Relaxed structures: Al6As2PSb3

One point defect at a time was put into Al6As2PSb3: P-on-Al antisite (next to 1 As and 3 Sb); As vacancy. The perfect cell has 36 atoms. Its lattice was held, and the atoms relaxed.

A neutral P-on-Al antisite (next to 1 As and 3 Sb) in Al6As2PSb3 (P31m), 36-atom cell, spin-polarized, relaxed in PBEsol (VASP):
{"group": "R3", "cell": {"a": 12.446, "c": 20.546}, "sites": [["Al", "3a", 0, 0, 0.5617], ["Al", "3a", 0, 0, 0.8939], ["Al", "9b", 0.0004, 0.6649, 0.8996], ["Al", "9b", 0.0015, 0.3334, 0.2285], ["Al", "9b", 0.2162, 0.7747, 0.383], ["Al", "9b", 0.2163, 0.7748, 0.0494], ["Al", "9b", 0.2165, 0.7747, 0.7142], ["As", "3a", 0, 0, 0.014], ["As", "3a", 0, 0, 0.3524], ["As", "3a", 0, 0, 0.6819], ["As", "9b", 0.0005, 0.3338, 0.0151], ["P", "3a", 0, 0, 0.2263], ["P", "9b", 0.0005, 0.6668, 0.0153], ["Sb", "9b", 0.2192, 0.7765, 0.513], ["Sb", "9b", 0.2202, 0.7767, 0.8445], ["Sb", "9b", 0.2204, 0.7764, 0.1793]]}

A neutral As vacancy in Al6As2PSb3 (P31m), 36-atom cell, spin-polarized, relaxed in PBEsol (VASP):
{"group": "R3", "cell": {"a": 12.446, "c": 20.546}, "sites": [["Al", "3a", 0, 0, 0.2898], ["Al", "3a", 0, 0, 0.5559], ["Al", "3a", 0, 0, 0.896], ["Al", "9b", 0.0028, 0.6667, 0.23], ["Al", "9b", 0.0033, 0.3357, 0.2258], ["Al", "9b", 0.2168, 0.7737, 0.3801], ["Al", "9b", 0.218, 0.7726, 0.7221], ["Al", "9b", 0.2187, 0.7717, 0.0361], ["As", "3a", 0, 0, 0.016], ["As", "3a", 0, 0, 0.6765], ["As", "9b", 0.0009, 0.3377, 0.3467], ["P", "9b", 0.0005, 0.6625, 0.3466], ["Sb", "9b", 0.2013, 0.1022, 0.1907], ["Sb", "9b", 0.2204, 0.1116, 0.8435], ["Sb", "9b", 0.2204, 0.7756, 0.1697]]}
